Computed properties of WTa2Si2C5 (R3m)

This crystal was derived from WTi2Si2C5 (R3m; itself made from SiC by substitution) by replacing Ti by Ta.

VASP relaxed the cell in r2SCAN, with PBE PAW potentials (C, Si, Ta_pv, W_sv), a 520 eV cutoff, Gaussian smearing of 0.1 eV. That geometry also served for the hybrid HSE06 (VASP). A copy was also relaxed with PBEsol (Quantum ESPRESSO) and the machine-learned potential PET-OMAD-S.

Computing times, on virtual CPUs of a shared Intel Xeon server
Method | k-points | One run
r2SCAN (VASP) | 11×11×11 | not given
PBEsol (Quantum ESPRESSO) | 11×11×11 | 5.2 min on 8 CPUs
HSE06 (VASP) | 10×10×10 | not given
PET-OMAD-S | n/a | under 1 s on 1 CPU
One run is the wall time to compute the 10-atom cell from scratch, at fixed geometry with those k-points, plus any analysis of its bands, orbitals and charges, which differs between methods. HSE06 (VASP) takes its exact exchange from every second k-point along each axis.

The formation energy's elemental references include diamond-cubic C. HSE06 tends to make a metal's bands too wide and its moments too large, so a GGA is often nearer to measurement. The density of states is a broadened average over interpolated bands, and can be 20% or more from the value at the Fermi level itself.

The crystal is trigonal (R3m). Its primitive cell in extended XYZ format, in Å:
10
Lattice="1.5968 2.7658 0 -1.5968 2.7658 0 0 -1.8439 13.9904" pbc="T T T"
C 0 3.688 13.763
C 0 1.844 11.292
C 0 0 8.252
C 0 3.688 5.773
C 0 1.844 2.761
Si 0 3.688 11.85
Si 0 0 6.305
Ta 0 1.844 9.131
Ta 0 1.844 0.687
W 0 3.688 3.637

Property | r2SCAN | HSE06 | PBEsol | PET-OMAD-S
Formation energy (eV/atom) | 0.070 | n/a | 0.173 | 0.163
Volume per atom (Å³) | 12.36 | n/a | 12.20 | 12.28
Bulk modulus (GPa) | n/a | n/a | n/a | 216
Density of states at E_F (states/eV per atom) | 0.36 | 0.29 | 0.38 | n/a

It has no band gap in r2SCAN, and the states at the Fermi level are mainly Ta d and W d. It has none in HSE06 either.

At 0 K, PET-OMAD-S finds no imaginary vibration in a supercell of 40 atoms. In r2SCAN it is unstable against its elements.